Relaxed structures: YAlO3

Films of YAlO3 with (11-20) faces were cut to different thicknesses. Each has the bulk's composition, and bare surfaces. The in-plane lattice was held at the bulk's, and all atoms relaxed.

The (11-20) surface of YAlO3 (R-3c), 5.3 Å film, relaxed in r2SCAN (VASP):
20
Lattice="5.1923 -0.0008 0 -0.1332 7.3891 0 0 0 17.8982" pbc="T T F"
O 4.232 0.002 6.717
O 0.893 3.692 6.717
Y -0.033 1.847 7.57
Y -0.1 5.542 7.556
O 2.563 1.847 7.733
Al 2.332 3.696 7.804
O 2.496 5.541 7.752
Al 2.66 7.387 7.804
O 4.071 3.695 8.465
O 0.922 7.388 8.465
O 1.474 3.696 9.434
O 3.518 7.387 9.434
Al 4.928 3.695 10.094
O -0.1 5.542 10.146
Al 0.064 7.388 10.094
O -0.033 1.847 10.166
Y 2.563 1.847 10.328
Y 2.496 5.541 10.342
O 1.636 0.002 11.182
O 3.489 3.691 11.182

The (11-20) surface of YAlO3 (R-3c), 8.0 Å film, relaxed in r2SCAN (VASP):
30
Lattice="5.1923 -0.0008 0 -0.1332 7.3891 0 0 0 20.5508" pbc="T T F"
O 0.846 3.769 6.702
O 4.146 7.314 6.702
O 2.563 1.847 7.357
Y -0.033 1.847 7.457
Y -0.1 5.542 7.642
Al 2.779 0.056 7.726
Al 2.347 3.638 7.726
O 2.496 5.541 7.82
O 1.073 0.161 8.588
O 4.052 3.533 8.588
O 3.627 0.147 9.328
O 1.499 3.547 9.328
O -0.1 5.542 9.982
Y 2.496 5.541 10.197
Al 0 0 10.275
Al -0.067 3.695 10.275
Y 2.563 1.847 10.354
O -0.033 1.847 10.568
O 3.56 3.842 11.223
O 1.432 7.241 11.223
O 1.007 3.855 11.963
O 3.986 7.228 11.963
O 2.563 1.847 12.731
Al 2.712 3.751 12.825
Al 2.28 7.332 12.825
Y -0.033 1.847 12.908
Y -0.1 5.542 13.094
O 2.496 5.541 13.194
O 0.913 0.074 13.849
O 4.213 3.62 13.849

The (11-20) surface of YAlO3 (R-3c), 10.6 Å film, relaxed in r2SCAN (VASP):
40
Lattice="5.1923 -0.0008 0 -0.1332 7.3891 0 0 0 23.2034" pbc="T T F"
O 0.824 3.764 6.711
O 4.168 7.319 6.711
O 2.563 1.847 7.344
Y -0.033 1.847 7.488
Y -0.1 5.542 7.647
Al 2.792 0.059 7.728
Al 2.334 3.635 7.728
O 2.496 5.541 7.81
O 1.1 0.174 8.628
O 4.025 3.52 8.628
O 3.648 0.158 9.319
O 1.478 3.536 9.319
O -0.1 5.542 9.957
Y 2.496 5.541 10.203
Y 2.563 1.847 10.338
Al 5.095 3.704 10.279
Al -0.103 7.379 10.279
O -0.033 1.847 10.578
O 3.534 3.888 11.306
O 1.459 7.195 11.306
O 0.938 3.889 11.898
O 4.055 7.194 11.898
O 2.563 1.847 12.626
Y -0.033 1.847 12.865
Al 2.499 3.704 12.924
Al 2.494 7.379 12.924
Y -0.1 5.542 13
O 2.496 5.541 13.247
O 1.052 0.158 13.885
O 4.074 3.536 13.885
O 3.696 0.173 14.575
O 1.429 3.521 14.575
O -0.1 5.542 15.394
Al 0.196 0.059 15.476
Al 4.93 3.635 15.476
Y 2.496 5.541 15.556
Y 2.563 1.847 15.716
O -0.033 1.847 15.859
O 3.421 3.764 16.492
O 1.572 7.319 16.492
